Trigonal SrCoMn3O8 from first principles

The starting structure is that of CaCo4O8 (R-3m), with the Co on one of its sites replaced by Mn, and Ca replaced by Sr.

VASP relaxed the atoms and the lattice in PBE+U, with PBE PAW potentials (O, Mn_pv, Co, Sr_sv), a 520 eV cutoff, Gaussian smearing of 0.05 eV, U = 3.9 eV on Mn d, U = 3.32 eV on Co d and 5×5×5 k-points along the computed cell's own vectors. r2SCAN was run once at that geometry, with no U, from the same starting spins. The spins are collinear and spin–orbit coupling is left out, so no moment has an orbital part. An atom's moment is the part within a sphere round it, so the atoms' moments needn't add up to the cell's. In a test, such moments on V to Ni lay typically 0.2 to 0.4 μB from measured ordered moments. In a test, a search of spin orders like the one below ended with antiparallel spins for three in four known antiferromagnets, and with parallel ones for seven in eight ferromagnets.

Computing times, on virtual CPUs of a shared server
Method | k-points | Work | Runs | Total CPU time
PBE+U (VASP) | 5×5×5 | 1 cell of 13 atoms, relaxed | 14 | 6.4 h
r2SCAN (VASP) | 5×5×5 | 1 cell of 13 atoms, fixed geometry | 1 | 34 min
A total includes any relaxation, mostly from another method's geometry, and further runs for band edges, spin states, other properties or references, whose cells and meshes can differ.

The PBE+U formation energy is against the pure elements, each relaxed by the same method but with no U on Mn or Co. It includes the fitted corrections of Wang et al. (2021) that the Materials Project uses: −0.687 eV for each O, −1.668 eV for each Mn and −1.638 eV for each Co. In a test on known compounds, such values lay typically 0.05 eV per atom from measured enthalpies, and over 0.18 in one case of ten. It doesn't show whether the crystal is stable against other compounds.

Property | Method and value
Net spin moment of the 13-atom cell | PBE+U gives 12.00 μB, r2SCAN gives 12.00 μB
Formation energy | PBE+U gives −2.051 eV/atom
Volume | PBE+U gives 13.94 Å³ per atom

In PBE+U the state given has parallel spins, and a gap at the computed k-points. Its spins started with sizes of 5 μB on Mn and 4 μB on Co. The crystal was first relaxed from a start with parallel spins, and two other patterns of signs were then tried at that geometry. The first state is the one given. The nearest other had antiparallel spins that cancel, and lay within 1 meV per atom of Co or Mn of it, above or below. So small a difference leaves the true order open. The same was done from low starting moments on Co, which ended 55 meV per atom higher, with up to 0.1 μB on Co. The relaxation kept the symmetry of the atoms and their starting spins. Any distortions of under 0.02 Å were then averaged out.

The crystal is trigonal, R-3m (No. 166, hexagonal axes), with a = 5.886 Å, c = 18.124 Å. These and the sites are of the conventional cell, and the computed one has 13 atoms.

Element | Site | Position | Spin moment in PBE+U (μB) | Spin moment in r2SCAN (μB)
O | 18h | 0.1780, 0.3560, 0.0564 | −0.03 | 0.05
O | 6c | 0, 0, 0.2783 | −0.14 | −0.05
Mn | 9e | 0, 1/2, 0 | 3.20 | 2.95
Co | 3a | 0, 0, 0 | 2.73 | 2.74
Sr | 3b | 0, 0, 1/2 | 0.02 | 0.02